Relaxed structures: MgCO3

Biaxial strain was applied to MgCO3 in the (0001) plane. Positive strain is tensile. The atoms and the rest of the lattice relaxed, so that the only stress is the imposed one.

MgCO3 (R-3c), relaxed in optB88-vdW (SIESTA):
{"group": "R-3c", "cell": {"a": 4.687, "c": 14.983}, "sites": [["C", "6a", 0, 0, 0.25], ["Mg", "6b", 0, 0, 0], ["O", "18e", 0, 0.2795, 0.75]]}

MgCO3 (R-3c), +1% biaxial strain in the (0001) plane, relaxed in PBE (VASP):
{"group": "R-3c", "cell": {"a": 4.732, "c": 15.065}, "sites": [["C", "6a", 0, 0, 0.25], ["Mg", "6b", 0, 0, 0], ["O", "18e", 0, 0.2746, 0.75]]}

MgCO3 (R-3c), +1% biaxial strain in the (0001) plane, relaxed in optB88-vdW (SIESTA):
{"group": "R-3c", "cell": {"a": 4.733, "c": 14.862}, "sites": [["C", "6a", 0, 0, 0.25], ["Mg", "6b", 0, 0, 0], ["O", "18e", 0, 0.2771, 0.25]]}

MgCO3 (R-3c), +2% biaxial strain in the (0001) plane, relaxed in PBE (VASP):
{"group": "R-3c", "cell": {"a": 4.779, "c": 14.961}, "sites": [["C", "6a", 0, 0, 0.25], ["Mg", "6b", 0, 0, 0], ["O", "18e", 0, 0.2722, 0.75]]}

MgCO3 (R-3c), +2% biaxial strain in the (0001) plane, relaxed in optB88-vdW (SIESTA):
{"group": "R-3c", "cell": {"a": 4.78, "c": 14.753}, "sites": [["C", "6a", 0, 0, 0.25], ["Mg", "6b", 0, 0, 0], ["O", "18e", 0, 0.2748, 0.25]]}

MgCO3 (R-3c), +3% biaxial strain in the (0001) plane, relaxed in PBE (VASP):
{"group": "R-3c", "cell": {"a": 4.826, "c": 14.861}, "sites": [["C", "6a", 0, 0, 0.25], ["Mg", "6b", 0, 0, 0], ["O", "18e", 0, 0.2699, 0.25]]}

MgCO3 (R-3c), +3% biaxial strain in the (0001) plane, relaxed in optB88-vdW (SIESTA):
{"group": "R-3c", "cell": {"a": 4.827, "c": 14.652}, "sites": [["C", "6a", 0, 0, 0.25], ["Mg", "6b", 0, 0, 0], ["O", "18e", 0, 0.2726, 0.75]]}

MgCO3 (R-3c), +3% biaxial strain in the (0001) plane, other dimensions held, relaxed in PBE (VASP):
{"group": "R-3c", "cell": {"a": 4.826, "c": 15.175}, "sites": [["C", "6a", 0, 0, 0.25], ["Mg", "6b", 0, 0, 0], ["O", "18e", 0, 0.2702, 0.25]]}

MgCO3 (R-3c), +3% biaxial strain in the (0001) plane, other dimensions held, relaxed in optB88-vdW (SIESTA):
{"group": "R-3c", "cell": {"a": 4.827, "c": 14.982}, "sites": [["C", "6a", 0, 0, 0.25], ["Mg", "6b", 0, 0, 0], ["O", "18e", 0, 0.2729, 0.75]]}
